Relaxed structures: Cd4S3Se

In Cd4S3Se, a fraction x of the Se atoms was replaced by Te. Every composition used one cell of 24 atoms with 3 of these sites, and the atoms and the lattice relaxed.

Cd12S9TeSe2 (P31m), relaxed in PBEsol (VASP):
{"group": "P31m", "cell": {"a": 7.262, "c": 13.695}, "sites": [["Cd", "1a", 0, 0, 0.017], ["Cd", "1a", 0, 0, 0.4994], ["Cd", "2b", "1/3", "2/3", 0.0094], ["Cd", "2b", "1/3", "2/3", 0.4951], ["Cd", "3c", 0, 0.3492, 0.7376], ["Cd", "3c", 0, 0.667, 0.2541], ["S", "1a", 0, 0, 0.3132], ["S", "2b", "1/3", "2/3", 0.3108], ["S", "3c", 0, 0.3358, 0.5536], ["S", "3c", 0, 0.6642, 0.0692], ["Se", "2b", "1/3", "2/3", 0.8159], ["Te", "1a", 0, 0, 0.8144]]}

Cd12S9Te2Se (P31m), relaxed in PBEsol (VASP):
{"group": "P31m", "cell": {"a": 7.301, "c": 13.779}, "sites": [["Cd", "1a", 0, 0, 0.0106], ["Cd", "1a", 0, 0, 0.4928], ["Cd", "2b", "1/3", "2/3", 0.0183], ["Cd", "2b", "1/3", "2/3", 0.4966], ["Cd", "3c", 0, 0.3178, 0.7334], ["Cd", "3c", 0, 0.6665, 0.2554], ["S", "1a", 0, 0, 0.31], ["S", "2b", "1/3", "2/3", 0.3121], ["S", "3c", 0, 0.3311, 0.5508], ["S", "3c", 0, 0.6691, 0.0716], ["Se", "1a", 0, 0, 0.8172], ["Te", "2b", "1/3", "2/3", 0.8159]]}
